GaAlPSb (P2/m)

The starting structure is that of GaP (R-3m), with 1/2 of the P replaced by Sb and 1/2 of the Ga replaced by Al in one ordered arrangement.

Our DFT code relaxed the cell in r2SCAN, with our DFT code's soft PAW datasets, plane waves to 500 eV, Gaussian smearing of 0.02 eV. A copy was also relaxed with PBEsol (our DFT code) and the machine-learned potential PET-OMat-S+D3(BJ).

Computing times, on virtual CPUs of a shared AMD EPYC server
Method | k-points | One run
r2SCAN (our DFT code) | 4×6×4 | 53 s on 1 CPU
r2SCAN (VASP) | 4×6×4 | not given
PBEsol (our DFT code) | 4×6×4 | 26 s on 1 CPU
revTPSS (VASP) | 4×6×4 | not given
v2-sregTM (VASP) | 4×6×4 | not given
PET-OMat-S+D3(BJ) | n/a | under 1 s on 1 CPU
One run is the wall time to compute the 8-atom cell from scratch, at fixed geometry with those k-points, plus any analysis of its bands, orbitals and charges, which differs between methods.

The formation energy's elemental references include orthorhombic P.

Property | Method and value
Formation energy (eV/atom) | r2SCAN gives −0.123, PBEsol gives −0.026, PET-OMat-S+D3(BJ) gives −0.006
Volume per atom (Å³) | r2SCAN gives 25.04, PBEsol gives 24.73, PET-OMat-S+D3(BJ) gives 24.82
Bulk modulus (GPa) | PET-OMat-S+D3(BJ) gives 54
Highest TO phonon at Γ (cm⁻¹) | PBEsol gives 402, PET-OMat-S+D3(BJ) gives 408

It has no band gap in r2SCAN.

At 0 K, PBEsol finds a vibration that is very soft or unstable.

data_GaAlPSb
_symmetry_space_group_name_H-M 'P2/m'
_symmetry_Int_Tables_number 10
_cell_length_a 7.157
_cell_length_b 4.121
_cell_length_c 7.178
_cell_angle_alpha 90
_cell_angle_beta 108.91
_cell_angle_gamma 90
loop_
_atom_site_label
_atom_site_fract_x
_atom_site_fract_y
_atom_site_fract_z
Al1 0.4057 0 0.3132
P1 0.0499 0 0.1724
Ga1 0.0487 0.5 0.6862
Sb1 0.563 0.5 0.2016